Relaxed structures from a DFT study of B on Te's site in ZnTe (F-43m)

They can include metastable forms and reference structures, such as a clean host or a free molecule. Learned potentials proposed many of the starting structures, and made any amorphous part.

A periodic cell (BTe26Zn27, charge -3), relaxed in r2SCAN+rVV10:
54
Lattice="9.1221 0 -9.1221 0 9.1221 -9.1221 9.1221 9.1221 0" pbc="T T T"
Zn 15.205 15.224 -18.173
Zn 9.506 9.508 -17.859
Zn 11.818 11.826 -17.905
Te 13.626 13.625 -16.798
Te 16.774 16.777 -16.76
B 10.649 10.704 -16.714
Zn 11.788 9.488 -15.585
Zn 9.443 11.805 -15.543
Zn 9.095 6.139 -15.176
Zn 6.128 9.098 -15.182
Zn 15.126 12.174 -15.196
Zn 12.166 15.127 -15.202
Te 13.606 10.57 -13.765
Te 10.569 13.621 -13.75
Te 10.676 7.653 -13.731
Te 7.629 10.67 -13.712
Te 16.725 13.648 -13.689
Te 13.67 16.696 -13.696
Zn 12.1 6.107 -12.158
Zn 9.103 9.103 -12.209
Zn 15.206 9.239 -12.164
Zn 6.085 12.133 -12.157
Zn 12.173 12.177 -12.248
Zn 9.205 15.224 -12.166
Zn 15.203 15.186 -12.167
Zn 9.114 3.056 -12.085
Zn 3.067 9.1 -12.112
Te 13.699 7.609 -10.655
Te 10.639 10.64 -10.664
Te 10.709 4.512 -10.587
Te 7.609 7.574 -10.639
Te 16.797 10.58 -10.569
Te 4.534 10.672 -10.611
Te 13.678 13.649 -10.646
Te 7.602 13.707 -10.648
Te 10.608 16.779 -10.592
Zn 3.072 6.141 -9.152
Zn 6.157 3.059 -9.134
Zn 9.118 6.013 -9.126
Zn 6.041 9.104 -9.145
Zn 12.173 9.131 -9.126
Zn 9.123 12.181 -9.124
Te 10.644 7.584 -7.604
Te 4.521 7.652 -7.572
Te 7.587 10.639 -7.607
Te 13.704 10.644 -7.594
Te 10.647 13.709 -7.601
Te 7.655 4.511 -7.538
Zn 3.048 3.06 -6.074
Zn 6.089 6.107 -6.144
Zn 9.123 9.13 -6.071
Te 4.569 4.585 -4.554
Te 7.595 7.608 -4.545
Te 10.653 10.643 -4.539

A periodic cell (BTe26Zn27, charge -1), relaxed in r2SCAN+rVV10:
54
Lattice="9.1221 0 -9.1221 0 9.1221 -9.1221 9.1221 9.1221 0" pbc="T T T"
Zn 15.197 15.197 -18.221
Zn 9.456 9.364 -17.984
Te 13.599 13.626 -16.751
Te 16.768 16.742 -16.767
B 10.636 10.446 -16.714
Zn 9.642 12.043 -15.634
Zn 11.817 9.359 -15.452
Zn 9.1 6.102 -15.191
Zn 6.159 9.143 -15.216
Zn 15.128 12.156 -15.181
Zn 12.206 15.227 -15.181
Te 7.748 10.708 -13.822
Te 10.667 7.59 -13.694
Te 13.619 10.547 -13.744
Te 10.654 13.656 -13.732
Te 16.7 13.665 -13.688
Te 13.708 16.781 -13.678
Zn 6.08 6.096 -12.168
Zn 9.127 9.142 -12.221
Zn 15.21 9.177 -12.165
Zn 6.09 12.136 -12.161
Zn 12.208 12.156 -12.215
Zn 9.142 15.204 -12.173
Zn 9.08 3.04 -12.118
Zn 12.163 6.07 -12.146
Zn 3.051 9.147 -12.104
Te 7.569 7.663 -10.664
Te 10.657 10.642 -10.664
Te 10.626 4.534 -10.592
Te 13.694 7.59 -10.644
Te 16.787 10.56 -10.589
Te 7.604 13.656 -10.644
Te 13.704 13.664 -10.648
Te 10.628 16.727 -10.625
Te 4.434 10.715 -10.518
Zn 9.075 6.117 -9.152
Zn 6.153 3.038 -9.148
Zn 3.071 6.106 -9.137
Zn 12.171 9.13 -9.123
Zn 6.008 9.153 -9.114
Zn 9.138 12.151 -9.112
Zn 11.594 2.953 -8.64
Te 7.683 4.513 -7.587
Te 4.524 7.626 -7.564
Te 10.642 7.601 -7.604
Te 7.58 10.646 -7.594
Te 13.709 10.645 -7.612
Te 10.649 13.688 -7.602
Zn 6.097 6.081 -6.108
Zn 9.125 9.137 -6.079
Zn 12.16 12.151 -6.09
Te 4.574 4.532 -4.562
Te 7.601 7.591 -4.563
Te 10.637 10.648 -4.541

A periodic cell (BTe26Zn27, charge -1, atomic moments summing to 1.2 μB), relaxed in r2SCAN+rVV10:
54
Lattice="9.1221 0 -9.1221 0 9.1221 -9.1221 9.1221 9.1221 0" pbc="T T T"
Zn 15.196 15.216 -18.208
Zn 9.371 9.523 -18.039
Zn 11.909 11.81 -17.961
B 10.599 10.582 -16.772
Te 13.616 13.596 -16.776
Te 16.771 16.789 -16.779
Zn 11.902 9.603 -15.426
Zn 9.461 11.808 -15.429
Zn 9.113 6.156 -15.204
Zn 6.11 9.103 -15.208
Zn 15.182 12.192 -15.195
Zn 12.169 15.149 -15.204
Te 10.677 7.681 -13.74
Te 7.641 10.64 -13.718
Te 13.669 10.63 -13.697
Te 10.605 13.608 -13.735
Te 16.742 13.691 -13.692
Te 13.682 16.698 -13.696
Zn 6.085 6.073 -12.16
Zn 12.121 6.104 -12.166
Zn 9.114 9.101 -12.172
Zn 15.203 9.134 -12.164
Zn 12.182 12.193 -12.173
Zn 9.152 15.214 -12.171
Zn 9.121 3.063 -12.13
Zn 12.163 18.216 -12.149
Te 10.639 10.643 -10.65
Te 10.698 4.478 -10.577
Te 7.616 7.567 -10.624
Te 13.673 7.592 -10.64
Te 4.525 10.632 -10.612
Te 16.733 10.62 -10.638
Te 7.596 13.686 -10.645
Te 13.684 13.693 -10.616
Te 10.595 16.778 -10.606
Zn 6.128 3.064 -9.118
Zn 9.13 6.015 -9.111
Zn 3.044 6.155 -9.126
Zn 6.064 9.099 -9.124
Zn 12.16 9.138 -9.112
Zn 9.125 12.173 -9.116
Te 10.647 7.578 -7.601
Te 4.498 7.685 -7.56
Te 7.592 10.639 -7.605
Te 13.696 10.645 -7.598
Te 10.637 13.712 -7.606
Te 7.686 4.468 -7.538
Zn 6.081 6.099 -6.128
Zn 9.133 9.135 -6.088
Zn 12.152 12.173 -6.094
Te 4.552 4.569 -4.571
Te 7.603 7.592 -4.575
Te 10.648 10.642 -4.552
Zn 6.077 3.058 -3.046

A periodic cell (BTe26Zn27, charge -2, atomic moments summing to 0.6 μB), relaxed in r2SCAN+rVV10:
54
Lattice="9.1221 0 -9.1221 0 9.1221 -9.1221 9.1221 9.1221 0" pbc="T T T"
Zn 15.202 15.206 -18.198
Zn 9.476 9.426 -17.954
Zn 11.663 11.999 -17.81
Te 13.609 13.629 -16.765
Te 16.771 16.76 -16.767
B 10.645 10.548 -16.72
Zn 9.607 11.989 -15.626
Zn 11.809 9.416 -15.495
Zn 9.098 6.119 -15.189
Zn 6.152 9.123 -15.198
Zn 15.128 12.158 -15.19
Zn 12.193 15.193 -15.185
Te 7.697 10.694 -13.771
Te 10.669 7.617 -13.71
Te 13.616 10.559 -13.747
Te 10.626 13.646 -13.732
Te 16.711 13.656 -13.695
Te 13.698 16.747 -13.682
Zn 12.139 6.086 -12.156
Zn 9.108 9.119 -12.215
Zn 15.206 9.194 -12.163
Zn 6.088 12.1 -12.16
Zn 12.194 12.159 -12.219
Zn 9.16 15.21 -12.163
Zn 15.203 15.196 -12.169
Zn 9.093 3.044 -12.113
Zn 3.062 9.125 -12.108
Te 7.582 7.621 -10.652
Te 10.643 10.638 -10.663
Te 10.654 4.529 -10.598
Te 13.696 7.596 -10.647
Te 16.788 10.572 -10.586
Te 4.472 10.699 -10.555
Te 7.593 13.674 -10.65
Te 13.692 13.658 -10.641
Te 10.621 16.747 -10.613
Zn 6.154 3.044 -9.139
Zn 3.07 6.12 -9.137
Zn 9.093 6.077 -9.143
Zn 6.014 9.125 -9.131
Zn 12.173 9.133 -9.123
Zn 9.126 12.168 -9.12
Te 7.674 4.512 -7.569
Te 4.521 7.636 -7.56
Te 10.642 7.594 -7.603
Te 7.58 10.639 -7.604
Te 13.709 10.644 -7.601
Te 10.646 13.694 -7.601
Zn 3.047 3.048 -6.08
Zn 6.093 6.087 -6.12
Zn 9.121 9.136 -6.076
Te 4.579 4.553 -4.552
Te 7.597 7.597 -4.554
Te 10.646 10.644 -4.542

A periodic cell (BTe26Zn27, charge -1), relaxed in r2SCAN+rVV10:
54
Lattice="9.1221 0 -9.1221 0 9.1221 -9.1221 9.1221 9.1221 0" pbc="T T T"
Zn 9.411 9.385 -17.97
Zn 11.836 11.947 -17.92
B 10.91 10.373 -17.004
Te 13.628 13.66 -16.78
Te 16.761 16.78 -16.759
Zn 11.848 9.399 -15.476
Zn 9.09 6.148 -15.174
Zn 15.129 12.197 -15.188
Te 13.622 10.579 -13.751
Te 10.662 7.66 -13.715
Te 7.583 10.626 -13.67
Te 10.702 13.723 -13.65
Te 16.718 13.674 -13.687
Te 13.682 16.747 -13.677
Zn 6.091 6.086 -12.176
Zn 12.12 6.121 -12.151
Zn 9.16 9.112 -12.153
Zn 15.198 9.204 -12.16
Zn 12.219 12.119 -12.173
Zn 9.102 3.078 -12.096
Zn 3.061 9.156 -12.128
Te 10.682 4.543 -10.593
Te 7.585 7.623 -10.641
Te 13.687 7.623 -10.65
Te 16.787 10.584 -10.591
Te 4.497 10.718 -10.577
Te 10.634 10.67 -10.63
Te 7.6 13.718 -10.643
Te 13.686 13.688 -10.644
Te 10.642 16.786 -10.606
Zn 9.162 6.114 -9.166
Zn 15.214 12.116 -9.174
Zn 3.062 6.133 -9.134
Zn 15.193 6.119 -9.083
Zn 12.166 9.138 -9.126
Zn 6.048 9.16 -9.134
Zn 9.115 12.212 -9.096
Te 7.568 4.597 -7.659
Te 10.63 7.631 -7.592
Te 4.513 7.68 -7.59
Te 7.578 10.676 -7.598
Te 13.668 10.668 -7.595
Te 10.64 13.736 -7.592
Zn 3.021 3.087 -6.067
Zn 12.209 6.111 -6.128
Zn 6.045 6.163 -6.102
Zn 15.201 9.107 -6.129
Zn 9.115 9.181 -6.067
Zn 8.874 3.346 -5.827
Te 4.56 4.6 -4.559
Te 7.599 7.627 -4.559
Te 10.642 10.676 -4.534
Zn 6.042 3.071 -3.002
Zn 9.143 6.158 -3.006

A periodic cell (BTe26Zn27, charge -1), relaxed in r2SCAN+rVV10:
54
Lattice="9.1221 0 -9.1221 0 9.1221 -9.1221 9.1221 9.1221 0" pbc="T T T"
Zn 9.416 9.368 -17.976
Zn 11.8 11.974 -17.9
B 10.877 10.394 -16.984
Te 13.639 13.655 -16.782
Te 16.765 16.757 -16.767
Zn 11.852 9.387 -15.495
Zn 9.093 6.116 -15.19
Zn 15.135 12.176 -15.204
Te 13.632 10.565 -13.761
Te 10.663 7.63 -13.73
Te 7.609 10.619 -13.703
Te 10.711 13.697 -13.682
Te 16.71 13.659 -13.694
Te 13.687 16.744 -13.685
Zn 12.13 6.104 -12.166
Zn 9.163 9.095 -12.174
Zn 15.202 9.179 -12.175
Zn 12.217 12.101 -12.191
Zn 15.21 15.201 -12.187
Zn 9.1 3.058 -12.115
Zn 3.054 9.142 -12.129
Te 7.583 7.619 -10.658
Te 13.688 7.604 -10.659
Te 7.603 13.692 -10.656
Te 13.687 13.663 -10.668
Te 10.674 4.537 -10.616
Te 10.638 10.648 -10.642
Te 16.784 10.566 -10.611
Te 4.482 10.702 -10.573
Te 10.637 16.756 -10.618
Zn 9.158 6.11 -9.184
Zn 15.217 12.104 -9.194
Zn 3.063 6.106 -9.15
Zn 15.198 6.105 -9.097
Zn 6.037 9.141 -9.139
Zn 12.173 9.127 -9.135
Zn 9.116 12.186 -9.113
Te 7.587 4.567 -7.675
Te 4.515 7.643 -7.597
Te 10.636 7.616 -7.606
Te 7.582 10.652 -7.613
Te 13.678 10.652 -7.607
Te 10.643 13.704 -7.609
Zn 3.027 3.064 -6.079
Zn 6.057 6.131 -6.108
Zn 12.221 6.108 -6.133
Zn 15.216 9.099 -6.136
Zn 9.119 9.162 -6.083
Zn 8.951 3.278 -5.914
Te 4.569 4.568 -4.569
Te 7.609 7.601 -4.572
Te 10.642 10.654 -4.548
Zn 6.045 3.039 -3.006
Zn 9.146 6.124 -3.026

A periodic cell (BTe63Zn64, charge -3), relaxed in r2SCAN+rVV10:
128
Lattice="-12.1628 0 12.1628 0 12.1628 12.1628 -12.1628 12.1628 0" pbc="T T T"
Zn -6.058 3.028 3.035
Zn -9.133 6.103 3.032
Zn -12.182 9.185 3.056
Zn -15.142 12.139 3.054
Te -10.609 10.693 4.503
Te -13.647 13.709 4.52
Te -4.553 4.558 4.563
Te -7.607 7.614 4.557
Zn -9.177 9.164 6.043
Zn -12.179 12.141 6.014
Zn -9.13 3.028 6.108
Zn -12.174 6.078 6.1
Zn -6.093 6.083 6.072
Zn -15.173 15.159 6.051
Te -7.601 4.558 7.612
Te -10.637 7.595 7.603
Te -4.562 7.605 7.601
Te -13.682 10.63 7.601
Te -7.604 10.645 7.588
Te -16.728 13.672 7.602
Te -10.646 13.674 7.571
Te -13.683 16.72 7.595
Zn -12.174 9.104 9.12
Zn -6.089 9.138 9.128
Zn -15.21 12.146 9.115
Zn -9.133 12.171 9.098
Zn -12.153 15.191 9.099
Zn -15.197 18.245 9.128
Zn -12.166 3.043 9.211
Zn -9.169 6.046 9.162
Zn -21.271 12.142 9.191
Zn -18.279 15.157 9.158
Te -7.6 7.591 10.643
Te -16.725 10.632 10.643
Te -10.637 10.628 10.639
Te -4.55 10.645 10.647
Te -13.686 13.678 10.639
Te -7.602 13.673 10.641
Te -16.729 16.719 10.642
Te -10.647 16.719 10.64
Te -13.679 19.773 10.646
Te -10.586 4.502 10.705
Te -13.674 7.577 10.652
Te -19.811 13.715 10.689
Zn -21.269 9.185 12.144
Zn -18.312 12.144 12.146
Zn -15.119 3.045 12.159
Zn -12.167 5.996 12.163
Zn -18.228 6.078 12.152
Zn -15.206 9.105 12.151
Zn -9.13 9.095 12.173
Zn -12.172 12.145 12.154
Zn -6.059 12.173 12.175
Zn -15.226 15.191 12.173
Zn -9.118 15.206 12.158
Zn -18.279 18.207 12.205
Zn -12.152 18.267 12.174
Zn -15.166 21.325 12.214
Zn -23.946 12.533 12.542
Zn -21.633 14.853 12.519
Te -19.817 16.666 13.632
Te -13.63 22.854 13.648
Te -13.626 4.5 13.742
Te -16.723 7.595 13.687
Te -10.642 7.567 13.685
Te -13.687 10.628 13.689
Te -7.601 10.633 13.681
Te -19.82 10.692 13.717
B -22.804 13.72 13.689
Te -16.753 13.674 13.68
Te -10.647 13.672 13.679
Te -4.53 13.678 13.687
Te -13.685 16.719 13.679
Te -7.597 16.719 13.689
Te -16.723 19.757 13.677
Te -10.641 19.79 13.685
Zn -21.662 12.521 14.824
Zn -23.993 14.831 14.863
Zn -15.165 6.047 15.158
Zn -12.153 9.096 15.196
Zn -18.281 9.164 15.15
Zn -15.226 12.171 15.194
Zn -9.118 12.155 15.209
Zn -18.327 15.202 15.207
Zn -12.168 15.206 15.209
Zn -21.284 18.157 15.207
Zn -15.217 18.242 15.213
Zn -18.245 21.264 15.211
Te -13.682 7.591 16.727
Te -16.737 10.645 16.722
Te -10.645 10.634 16.727
Te -19.836 13.626 16.651
Te -13.685 13.673 16.726
Te -7.597 13.677 16.732
Te -22.86 16.66 16.667
Te -16.735 16.702 16.715
Te -10.638 16.719 16.731
Te -19.776 19.74 16.716
Te -13.681 19.752 16.726
Te -16.722 22.786 16.722
Zn -15.197 9.138 18.238
Zn -18.29 12.223 18.198
Zn -21.282 15.203 18.159
Zn -24.28 18.204 18.206
Zn -18.25 18.227 18.239
Zn -21.278 21.265 18.246
Zn -15.204 21.272 18.248
Zn -12.151 12.173 18.269
Zn -15.215 15.207 18.253
Zn -18.238 24.299 18.253
Te -13.679 10.645 19.777
Te -16.725 13.667 19.764
Te -10.639 13.676 19.799
Te -19.775 16.703 19.753
Te -13.675 16.699 19.779
Te -16.724 19.743 19.765
Te -22.812 19.756 19.764
Te -19.768 22.788 19.771
Zn -15.161 12.222 21.328
Zn -18.238 15.206 21.273
Zn -21.276 18.242 21.271
Zn -15.198 18.23 21.291
Zn -24.273 21.324 21.323
Zn -18.241 21.272 21.285
Te -16.713 16.7 22.812
Te -19.763 19.751 22.807
Te -13.614 13.624 22.877
Te -22.842 22.854 22.86

A periodic cell (BTe63Zn64, charge -1), relaxed in r2SCAN+rVV10:
128
Lattice="-12.1628 0 12.1628 0 12.1628 12.1628 -12.1628 12.1628 0" pbc="T T T"
Zn -12.182 9.149 3.039
Zn -6.121 9.14 3.02
Zn -15.099 12.178 3.014
Te -13.474 13.748 4.37
Te -4.532 4.534 4.543
Te -7.589 7.571 4.57
Te -10.618 10.621 4.553
Zn -12.152 12.173 6.014
Zn -15.109 15.168 5.989
Zn -6.068 6.046 6.083
Zn -15.203 9.136 6.077
Zn -9.124 9.105 6.076
Zn -3.045 9.116 6.075
Zn -18.223 12.178 6.078
Zn -6.117 12.167 6.058
Te -7.613 4.538 7.62
Te -10.653 7.585 7.612
Te -4.563 7.582 7.601
Te -7.605 10.621 7.609
Te -13.686 10.679 7.577
Te -16.726 13.716 7.6
Te -10.633 13.682 7.581
Te -13.677 16.7 7.584
Zn -9.139 6.058 9.149
Zn -18.25 9.136 9.123
Zn -12.176 9.143 9.098
Zn -6.078 9.115 9.13
Zn -15.228 12.17 9.114
Zn -9.124 12.167 9.112
Zn -12.149 15.191 9.112
Zn -15.225 18.209 9.117
Zn -12.172 21.275 9.125
Zn -21.286 12.176 9.194
Zn -18.343 15.164 9.214
Te -13.72 7.651 10.624
Te -10.649 10.645 10.64
Te -4.551 10.63 10.645
Te -13.696 13.686 10.636
Te -7.594 13.679 10.639
Te -10.642 16.721 10.639
Te -13.699 19.731 10.632
Te -10.689 4.553 10.675
Te -7.613 7.589 10.65
Te -16.777 10.691 10.656
Te -16.758 16.695 10.659
Te -19.974 13.754 10.836
Zn -15.128 3.031 12.144
Zn -12.216 6.116 12.137
Zn -18.226 6.079 12.152
Zn -9.133 9.123 12.17
Zn -21.272 9.157 12.163
Zn -15.251 9.155 12.158
Zn -18.348 12.184 12.187
Zn -12.179 12.165 12.157
Zn -6.057 12.171 12.164
Zn -15.222 15.19 12.181
Zn -9.117 15.203 12.157
Zn -18.304 18.202 12.185
Zn -12.156 18.251 12.172
Zn -15.168 21.296 12.176
Zn -23.941 12.379 12.371
Zn -9.745 2.957 12.598
Te -13.604 22.845 13.62
Te -13.579 4.503 13.697
Te -16.719 7.592 13.689
Te -10.642 7.592 13.685
Te -13.697 10.645 13.684
Te -7.595 10.648 13.678
Te -19.844 10.69 13.745
B -22.807 13.461 13.689
Te -16.761 13.683 13.694
Te -10.647 13.68 13.679
Te -4.523 13.682 13.675
Te -19.875 16.661 13.668
Te -13.691 16.72 13.683
Te -7.593 16.722 13.679
Te -16.736 19.753 13.67
Te -10.641 19.771 13.685
Zn -23.728 15.12 14.779
Zn -21.662 12.386 15.002
Zn -15.156 6.044 15.172
Zn -12.158 9.123 15.193
Zn -6.044 9.156 15.198
Zn -15.226 12.171 15.203
Zn -9.121 12.163 15.203
Zn -18.325 15.19 15.22
Zn -12.171 15.203 15.206
Zn -6.066 15.19 15.184
Zn -15.225 18.239 15.203
Zn -9.127 18.247 15.198
Zn -21.231 18.276 15.234
Te -13.68 7.59 16.713
Te -16.736 10.629 16.72
Te -10.648 10.648 16.727
Te -19.831 13.611 16.678
Te -13.693 13.681 16.728
Te -7.6 13.687 16.724
Te -22.764 16.716 16.696
Te -16.753 16.713 16.712
Te -10.649 16.722 16.727
Te -19.732 19.822 16.742
Te -13.699 19.763 16.718
Te -16.675 22.85 16.706
Zn -12.158 6.059 18.212
Zn -21.237 15.194 18.216
Zn -15.231 15.204 18.243
Zn -12.184 18.244 18.246
Zn -18.239 18.259 18.244
Zn -9.12 9.152 18.267
Zn -12.164 12.173 18.262
Zn -9.142 15.194 18.255
Te -13.691 10.632 19.762
Te -16.73 13.66 19.763
Te -10.652 13.683 19.793
Te -19.752 16.728 19.767
Te -13.701 16.717 19.764
Te -22.806 19.752 19.751
Te -16.723 19.782 19.766
Te -19.759 22.847 19.784
Zn -15.177 12.183 21.31
Zn -18.229 15.206 21.281
Zn -12.214 15.189 21.321
Zn -21.279 18.248 21.283
Zn -15.21 18.251 21.281
Te -16.698 16.71 22.812
Te -19.758 19.768 22.81
Te -22.83 22.789 22.809
Te -13.618 13.609 22.861

A periodic cell (BTe63Zn64, charge -2, atomic moments summing to 0.6 μB), relaxed in r2SCAN+rVV10:
128
Lattice="-12.1628 0 12.1628 0 12.1628 12.1628 -12.1628 12.1628 0" pbc="T T T"
Zn -12.183 9.172 3.044
Zn -15.112 12.168 3.038
Te -13.545 13.745 4.43
Te -10.619 10.661 4.529
Te -4.541 4.546 4.555
Te -7.6 7.595 4.561
Zn -12.178 12.163 6.008
Zn -15.129 15.148 6.01
Zn -6.081 6.063 6.075
Zn -15.204 9.125 6.079
Zn -9.154 9.139 6.056
Zn -18.229 12.16 6.085
Te -7.604 4.548 7.615
Te -10.647 7.588 7.606
Te -4.562 7.593 7.601
Te -7.606 10.633 7.597
Te -13.686 10.655 7.589
Te -16.722 13.698 7.602
Te -10.645 13.678 7.575
Te -13.68 16.711 7.588
Zn -18.245 9.125 9.123
Zn -12.173 9.127 9.107
Zn -6.084 9.125 9.127
Zn -15.219 12.156 9.118
Zn -9.129 12.173 9.101
Zn -12.15 15.195 9.104
Zn -15.205 18.231 9.124
Zn -12.194 3.033 9.175
Zn -9.149 6.052 9.152
Zn -21.272 12.168 9.194
Zn -18.316 15.148 9.194
Te -13.698 7.619 10.635
Te -7.608 7.592 10.647
Te -10.643 10.642 10.636
Te -4.554 10.638 10.645
Te -13.691 13.686 10.637
Te -7.599 13.677 10.639
Te -16.742 16.711 10.648
Te -10.645 16.721 10.641
Te -13.687 19.756 10.642
Te -10.648 4.533 10.683
Te -16.753 10.661 10.653
Te -19.904 13.749 10.771
Zn -15.128 3.036 12.146
Zn -12.194 6.069 12.146
Zn -18.228 6.081 12.151
Zn -15.227 9.13 12.155
Zn -9.131 9.116 12.17
Zn -21.269 9.174 12.154
Zn -18.339 12.17 12.16
Zn -12.175 12.16 12.154
Zn -6.059 12.175 12.169
Zn -15.225 15.195 12.176
Zn -9.117 15.206 12.157
Zn -18.295 18.201 12.19
Zn -12.152 18.262 12.174
Zn -15.168 21.316 12.197
Zn -23.952 12.45 12.432
Zn -21.813 15.039 12.585
Te -13.617 22.855 13.63
Te -13.599 4.503 13.71
Te -16.718 7.591 13.69
Te -10.642 7.587 13.683
Te -13.693 10.641 13.685
Te -7.597 10.643 13.68
Te -19.834 10.695 13.732
B -22.804 13.568 13.684
Te -16.756 13.679 13.683
Te -10.647 13.678 13.679
Te -4.528 13.682 13.681
Te -19.85 16.663 13.655
Te -13.687 16.721 13.68
Te -7.596 16.723 13.682
Te -16.735 19.753 13.672
Te -10.641 19.784 13.684
Zn -23.806 15.033 14.784
Zn -21.656 12.448 14.935
Zn -15.158 6.04 15.169
Zn -12.156 9.116 15.195
Zn -18.284 9.154 15.164
Zn -15.229 12.174 15.197
Zn -9.119 12.162 15.206
Zn -18.325 15.191 15.213
Zn -12.17 15.206 15.207
Zn -6.062 15.194 15.19
Zn -21.253 18.229 15.218
Zn -15.221 18.241 15.206
Zn -9.131 18.259 15.194
Zn -18.225 21.296 15.207
Te -13.679 7.592 16.719
Te -16.734 10.636 16.719
Te -10.645 10.643 16.727
Te -19.83 13.618 16.67
Te -13.689 13.677 16.726
Te -7.597 13.683 16.727
Te -22.799 16.698 16.682
Te -16.745 16.707 16.71
Te -10.644 16.724 16.727
Te -19.752 19.783 16.729
Te -13.692 19.76 16.717
Te -16.697 22.825 16.713
Zn -15.202 9.126 18.239
Zn -18.283 12.188 18.209
Zn -21.26 15.194 18.189
Zn -15.224 15.204 18.244
Zn -24.303 18.213 18.21
Zn -18.247 18.238 18.239
Zn -12.183 18.245 18.249
Zn -12.156 12.176 18.265
Zn -9.135 15.196 18.26
Zn -21.278 21.293 18.257
Te -13.683 10.638 19.766
Te -16.729 13.662 19.761
Te -10.642 13.682 19.791
Te -19.765 16.714 19.76
Te -13.693 16.709 19.766
Te -22.808 19.754 19.757
Te -16.728 19.762 19.761
Te -19.763 22.821 19.777
Zn -15.172 12.195 21.314
Zn -18.235 15.205 21.276
Zn -21.276 18.245 21.279
Zn -15.207 18.244 21.282
Zn -24.303 21.303 21.307
Te -16.708 16.707 22.809
Te -19.76 19.761 22.808
Te -22.833 22.824 22.831
Te -13.622 13.617 22.86

A periodic cell (BTe63Zn64, charge -1), relaxed in r2SCAN+rVV10:
128
Lattice="-12.1628 0 12.1628 0 12.1628 12.1628 -12.1628 12.1628 0" pbc="T T T"
Zn -12.18 9.162 3.051
Zn -0.222 3.277 3.263
Te -10.601 10.671 4.51
Te -13.671 13.617 4.548
Te -4.55 4.552 4.55
Te -7.602 7.603 4.554
Zn -6.09 6.082 6.073
Zn -9.149 9.139 6.056
Zn -12.105 12.102 6.078
Zn -18.233 12.155 6.079
Zn -9.064 15.127 6.068
Zn -15.198 15.187 6.074
Te -7.6 4.555 7.603
Te -10.643 7.588 7.598
Te -4.559 7.596 7.596
Te -13.685 10.636 7.598
Te -7.601 10.631 7.591
Te -16.729 13.683 7.611
Te -10.642 13.674 7.603
Te -13.669 16.717 7.586
Zn -9.148 6.053 9.144
Zn -18.238 9.117 9.12
Zn -12.163 9.11 9.111
Zn -6.084 9.121 9.124
Zn -15.205 12.156 9.123
Zn -9.116 12.151 9.114
Zn -12.157 15.2 9.123
Zn -15.2 18.243 9.122
Zn -12.173 3.039 9.18
Zn -21.271 12.16 9.171
Zn -18.289 15.178 9.163
Te -13.685 7.595 10.639
Te -7.6 7.585 10.641
Te -16.73 10.643 10.644
Te -10.642 10.63 10.637
Te -4.55 10.632 10.638
Te -13.684 13.681 10.643
Te -7.599 13.675 10.639
Te -16.723 16.714 10.636
Te -10.643 16.721 10.645
Te -13.678 19.76 10.641
Te -10.592 4.502 10.685
Te -19.831 13.721 10.71
Zn -12.105 6.076 12.099
Zn -21.271 9.161 12.147
Zn -3.03 15.123 12.096
Zn -15.206 9.124 12.154
Zn -9.116 9.111 12.157
Zn -6.075 12.147 12.152
Zn -18.294 12.162 12.151
Zn -12.162 12.157 12.154
Zn -15.218 15.198 12.175
Zn -9.119 15.2 12.158
Zn -18.269 18.208 12.179
Zn -12.154 18.261 12.177
Zn -15.179 21.299 12.184
Zn -24.035 12.414 12.44
Zn -21.6 14.948 12.483
B -22.547 13.403 13.418
Te -13.682 4.548 13.61
Te -19.811 16.669 13.636
Te -13.633 22.835 13.636
Te -16.73 7.6 13.675
Te -10.643 7.598 13.679
Te -13.685 10.643 13.682
Te -7.6 10.633 13.683
Te -19.813 10.687 13.704
Te -16.745 13.68 13.682
Te -10.644 13.677 13.679
Te -4.562 13.673 13.678
Te -13.683 16.72 13.681
Te -7.602 16.72 13.684
Te -16.726 19.751 13.675
Te -10.641 19.784 13.685
Zn -21.582 12.424 14.924
Zn -9.067 6.082 15.146
Zn -3.036 12.106 15.139
Zn -15.201 6.08 15.178
Zn -12.158 9.127 15.197
Zn -18.28 9.157 15.169
Zn -15.219 12.176 15.197
Zn -9.12 12.16 15.202
Zn -18.306 15.2 15.207
Zn -12.167 15.205 15.205
Zn -6.082 15.197 15.198
Zn -15.214 18.238 15.207
Zn -9.134 18.258 15.197
Zn -18.236 21.273 15.198
Te -13.671 7.585 16.715
Te -16.722 10.63 16.713
Te -10.642 10.641 16.726
Te -19.81 13.613 16.659
Te -13.682 13.676 16.724
Te -7.598 13.677 16.727
Te -22.736 16.713 16.722
Te -16.732 16.702 16.713
Te -10.639 16.717 16.724
Te -19.76 19.758 16.724
Te -13.679 19.75 16.72
Te -16.713 22.794 16.719
Zn -15.198 9.123 18.239
Zn -18.269 12.174 18.208
Zn -15.21 15.2 18.244
Zn -18.235 18.227 18.234
Zn -24.295 18.25 18.243
Zn -21.27 21.291 18.244
Zn -15.197 21.268 18.238
Zn -12.153 12.177 18.261
Zn -9.132 15.195 18.259
Zn -12.172 18.232 18.251
Te -13.675 10.635 19.762
Te -16.723 13.659 19.754
Te -10.64 13.681 19.788
Te -19.763 16.707 19.756
Te -13.68 16.701 19.771
Te -22.791 19.768 19.771
Te -16.721 19.752 19.76
Te -19.758 22.809 19.772
Zn -15.176 12.181 21.3
Zn -18.233 15.188 21.27
Zn -21.272 18.235 21.284
Zn -15.197 18.233 21.273
Zn -24.302 21.316 21.315
Te -13.62 13.607 22.847
Te -16.714 16.703 22.798
Te -19.758 19.756 22.806
Te -22.828 22.842 22.844
Zn -18.236 18.23 24.315
